Relaxed structures: InGaZnO4

In InGaZnO4, one O atom in 28 (next to 3 Ga) was replaced by Si or Br. All runs used one cell of 49 atoms, in which the atoms and the lattice relaxed.

Si substituting for O (next to 3 Ga) in InGaZnO4 (R3m), 1 in 28, relaxed in r2SCAN:
49
Lattice="-6.6366 -5.723 0.0496 -8.3203 2.8898 0.1551 1.7841 4.699 -8.8076" pbc="T T T"
Zn -4.852 -1.024 -8.735
Zn -4.801 4.68 -8.667
Zn -6.509 1.832 -8.586
Zn -8.137 4.87 -8.637
Zn -10.028 1.786 -8.516
O -4.821 -0.991 -6.754
O -8.187 -0.946 -6.753
O -3.281 1.847 -6.815
O -8.047 4.72 -6.701
O -9.904 1.786 -6.59
O -6.535 1.833 -6.62
O -4.801 4.672 -6.614
In -1.451 2.747 -6.088
In -3.199 -0.064 -5.67
In -6.509 -0.066 -5.595
In -8.199 2.789 -5.589
In -4.858 2.785 -5.59
In -9.813 -0.075 -5.531
In -13.129 -0.032 -5.494
O -1.51 0.889 -4.819
O -6.472 -1.966 -4.706
O -2.845 3.549 -4.621
O -4.834 0.953 -4.502
O -6.559 3.771 -4.478
O -8.225 0.848 -4.437
O -11.498 0.884 -4.398
Si -8.676 -2.643 -3.133
Ga -3.34 -1.918 -2.569
Ga -6.612 -1.83 -2.56
Ga -1.67 0.897 -2.581
O -4.981 -2.848 -2.524
O -3.324 -0.062 -2.515
O -6.524 0.07 -2.505
Ga -8.265 0.898 -2.458
Ga -4.909 1.032 -2.509
O -8.359 2.809 -2.478
Ga -6.754 3.838 -2.498
O -5.107 2.941 -2.415
O -10.03 0.076 -2.256
Ga -10.207 -1.8 -1.818
O -8.272 -4.728 -0.493
O -6.709 -1.9 -0.489
O -3.35 -1.895 -0.466
O -8.218 0.969 -0.451
O -4.967 0.986 -0.498
O -13.349 -1.876 -0.423
Zn -5.035 -2.868 0.008
O -10.086 -1.866 0.003
Zn -3.306 0.049 0.02

Si substituting for O (next to 3 Ga) in InGaZnO4 (R3m), 1 in 28, relaxed in PBEsol:
49
Lattice="-6.6407 -5.7267 0.0467 -8.3246 2.8907 0.1494 1.7801 4.7036 -8.8058" pbc="T T T"
Zn -4.858 -1.024 -8.732
Zn -4.812 4.688 -8.666
Zn -6.517 1.832 -8.589
Zn -8.147 4.871 -8.644
Zn -10.035 1.79 -8.52
O -4.831 -0.992 -6.753
O -8.196 -0.942 -6.765
O -3.288 1.847 -6.822
O -8.056 4.72 -6.709
O -9.914 1.795 -6.595
O -6.544 1.834 -6.625
O -4.812 4.678 -6.62
In -1.459 2.753 -6.105
In -3.206 -0.06 -5.669
In -6.52 -0.068 -5.597
In -8.208 2.794 -5.589
In -4.868 2.787 -5.597
In -9.825 -0.072 -5.542
In -13.144 -0.03 -5.499
O -1.518 0.903 -4.808
O -6.497 -1.974 -4.704
O -2.861 3.559 -4.637
O -4.841 0.951 -4.508
O -6.564 3.774 -4.485
O -8.232 0.85 -4.446
O -11.508 0.886 -4.405
Si -8.674 -2.647 -3.164
Ga -3.341 -1.921 -2.566
Ga -1.667 0.899 -2.579
O -4.987 -2.85 -2.52
Ga -6.618 -1.832 -2.548
O -3.325 -0.059 -2.509
O -6.529 0.069 -2.506
Ga -8.27 0.894 -2.461
Ga -4.911 1.035 -2.511
O -8.362 2.808 -2.485
Ga -6.756 3.838 -2.501
O -5.103 2.944 -2.425
O -10.032 0.069 -2.26
Ga -10.198 -1.813 -1.822
O -8.274 -4.731 -0.494
O -6.713 -1.901 -0.486
O -3.351 -1.896 -0.466
O -4.973 0.988 -0.495
O -13.354 -1.881 -0.425
O -8.225 0.971 -0.449
Zn -5.037 -2.872 0.004
O -10.084 -1.873 0.006
Zn -3.308 0.051 0.013

Si substituting for O (next to 3 Ga) in InGaZnO4 (R3m), 1 in 28, relaxed in r2SCAN+rVV10:
49
Lattice="-6.6193 -5.7062 0.0481 -8.3009 2.884 0.154 1.7777 4.6852 -8.7738" pbc="T T T"
Zn -4.843 -1.023 -8.705
Zn -6.497 1.828 -8.558
Zn -4.787 4.666 -8.632
Zn -8.116 4.86 -8.607
Zn -10.011 1.781 -8.482
O -3.276 1.841 -6.79
O -4.813 -0.988 -6.73
O -8.169 -0.937 -6.731
O -8.029 4.707 -6.678
O -9.885 1.783 -6.563
O -6.518 1.83 -6.597
O -4.793 4.662 -6.593
In -1.45 2.742 -6.071
In -6.494 -0.064 -5.573
In -3.194 -0.063 -5.646
In -8.18 2.782 -5.573
In -4.848 2.78 -5.566
In -9.791 -0.075 -5.507
In -13.098 -0.029 -5.476
O -1.506 0.888 -4.794
O -6.461 -1.964 -4.687
O -2.847 3.544 -4.605
O -4.821 0.949 -4.485
O -6.545 3.761 -4.463
O -8.203 0.847 -4.421
O -11.471 0.883 -4.38
Si -8.657 -2.632 -3.12
Ga -3.332 -1.913 -2.557
Ga -6.596 -1.824 -2.552
Ga -1.663 0.894 -2.58
O -4.97 -2.84 -2.515
O -3.313 -0.062 -2.506
O -6.505 0.071 -2.498
Ga -4.893 1.032 -2.5
O -8.34 2.8 -2.471
Ga -6.741 3.828 -2.491
Ga -8.242 0.893 -2.449
O -5.096 2.936 -2.412
O -10.005 0.077 -2.247
Ga -10.185 -1.794 -1.806
O -8.248 -4.712 -0.496
O -6.692 -1.894 -0.489
O -3.342 -1.89 -0.462
O -4.953 0.986 -0.497
O -13.317 -1.869 -0.423
O -8.194 0.967 -0.449
Zn -5.024 -2.861 0.006
O -10.065 -1.859 0.014
Zn -3.294 0.052 0.016

Si substituting for O (next to 3 Ga) in InGaZnO4 (R3m), 1 in 28, relaxed in HSE06:
49
Lattice="-6.6361 -5.725 0.0517 -8.318 2.8888 0.1555 1.7852 4.7022 -8.8295" pbc="T T T"
Zn -4.846 -1.021 -8.749
Zn -4.806 4.684 -8.69
Zn -6.506 1.833 -8.601
Zn -8.138 4.866 -8.647
Zn -10.013 1.792 -8.533
O -8.184 -0.954 -6.757
O -4.815 -0.99 -6.759
O -3.274 1.85 -6.824
O -8.05 4.725 -6.706
O -9.896 1.786 -6.601
O -6.538 1.832 -6.626
O -4.797 4.67 -6.616
In -1.449 2.747 -6.085
In -3.196 -0.062 -5.682
In -6.507 -0.067 -5.606
In -8.196 2.791 -5.59
In -4.858 2.781 -5.61
In -9.809 -0.072 -5.549
In -13.127 -0.032 -5.499
O -1.511 0.889 -4.838
O -6.466 -1.961 -4.719
O -2.84 3.547 -4.632
O -8.226 0.847 -4.452
O -4.836 0.958 -4.52
O -6.555 3.771 -4.492
O -11.496 0.885 -4.417
Si -8.67 -2.65 -3.147
Ga -3.339 -1.917 -2.583
Ga -6.605 -1.828 -2.563
Ga -1.673 0.892 -2.57
O -4.978 -2.849 -2.536
O -3.328 -0.062 -2.527
O -6.527 0.072 -2.512
Ga -8.267 0.898 -2.467
Ga -4.911 1.033 -2.519
O -8.356 2.81 -2.487
Ga -6.75 3.837 -2.506
O -5.106 2.94 -2.42
O -10.03 0.075 -2.272
Ga -10.205 -1.797 -1.835
O -8.275 -4.734 -0.492
O -6.705 -1.902 -0.492
O -3.346 -1.895 -0.477
O -8.226 0.968 -0.456
O -4.97 0.986 -0.502
O -13.345 -1.878 -0.424
Zn -5.028 -2.868 0.015
O -10.079 -1.866 -0.017
Zn -3.314 0.044 0.028

Br substituting for O (next to 3 Ga) in InGaZnO4 (R3m), 1 in 28, relaxed in r2SCAN:
{"group": "R3", "cell": {"a": 8.965, "c": 25.632}, "sites": [["Br", "3a", 0, 0, 0.3265], ["Ga", "3a", 0, 0, 0.9972], ["Ga", "9b", 0.0365, 0.2331, 0.6638], ["Ga", "9b", 0.1016, 0.7265, 0.9974], ["In", "3a", 0, 0, 0.2111], ["In", "9b", 0.0461, 0.2361, 0.8791], ["In", "9b", 0.1414, 0.7108, 0.2126], ["O", "3a", 0, 0, 0.0751], ["O", "3a", 0, 0, 0.5049], ["O", "3a", 0, 0, 0.9208], ["O", "9b", 0.0355, 0.2263, 0.9984], ["O", "9b", 0.0406, 0.2358, 0.5879], ["O", "9b", 0.0411, 0.2374, 0.7406], ["O", "9b", 0.0475, 0.2361, 0.1737], ["O", "9b", 0.1283, 0.7184, 0.9219], ["O", "9b", 0.1356, 0.7175, 0.0732], ["O", "9b", 0.144, 0.701, 0.3322], ["O", "9b", 0.1443, 0.7158, 0.5053], ["Zn", "3a", 0, 0, 0.4294], ["Zn", "9b", 0.0441, 0.2354, 0.0965], ["Zn", "9b", 0.1422, 0.7088, 0.4289]]}

Br substituting for O (next to 3 Ga) in InGaZnO4 (R3m), 1 in 28, relaxed in PBEsol:
{"group": "R3", "cell": {"a": 8.975, "c": 25.605}, "sites": [["Br", "3a", 0, 0, 0.3264], ["Ga", "3a", 0, 0, 0.9973], ["Ga", "9b", 0.0365, 0.2332, 0.6638], ["Ga", "9b", 0.102, 0.7263, 0.9975], ["In", "3a", 0, 0, 0.2111], ["In", "9b", 0.0463, 0.2362, 0.879], ["In", "9b", 0.1414, 0.7109, 0.2125], ["O", "3a", 0, 0, 0.0753], ["O", "3a", 0, 0, 0.5048], ["O", "3a", 0, 0, 0.9206], ["O", "9b", 0.0356, 0.2264, 0.9986], ["O", "9b", 0.0408, 0.2359, 0.5878], ["O", "9b", 0.0413, 0.2375, 0.7409], ["O", "9b", 0.0475, 0.2363, 0.1735], ["O", "9b", 0.1292, 0.7181, 0.9218], ["O", "9b", 0.1363, 0.7172, 0.0735], ["O", "9b", 0.1441, 0.7011, 0.3324], ["O", "9b", 0.1441, 0.7156, 0.5052], ["Zn", "3a", 0, 0, 0.4292], ["Zn", "9b", 0.0443, 0.2355, 0.0964], ["Zn", "9b", 0.1421, 0.7089, 0.4288]]}

Br substituting for O (next to 3 Ga) in InGaZnO4 (R3m), 1 in 28, relaxed in r2SCAN+rVV10:
{"group": "R3", "cell": {"a": 8.939, "c": 25.563}, "sites": [["Br", "3a", 0, 0, 0.2448], ["Ga", "3a", 0, 0, 0.5742], ["Ga", "9b", 0.0416, 0.6067, 0.9073], ["Ga", "9b", 0.1366, 0.4337, 0.5743], ["In", "3a", 0, 0, 0.36], ["In", "9b", 0.0441, 0.8081, 0.0256], ["In", "9b", 0.1433, 0.4305, 0.359], ["O", "3a", 0, 0, 0.0666], ["O", "3a", 0, 0, 0.4963], ["O", "3a", 0, 0, 0.6507], ["O", "9b", 0.0343, 0.8108, 0.906], ["O", "9b", 0.0489, 0.8108, 0.7328], ["O", "9b", 0.0508, 0.8023, 0.1648], ["O", "9b", 0.0517, 0.7954, 0.3162], ["O", "9b", 0.1369, 0.4293, 0.4974], ["O", "9b", 0.1383, 0.4309, 0.6502], ["O", "9b", 0.1422, 0.4404, 0.2398], ["O", "9b", 0.1448, 0.4306, 0.0644], ["Zn", "3a", 0, 0, 0.1421], ["Zn", "9b", 0.0419, 0.8088, 0.8092], ["Zn", "9b", 0.1419, 0.4313, 0.1415]]}
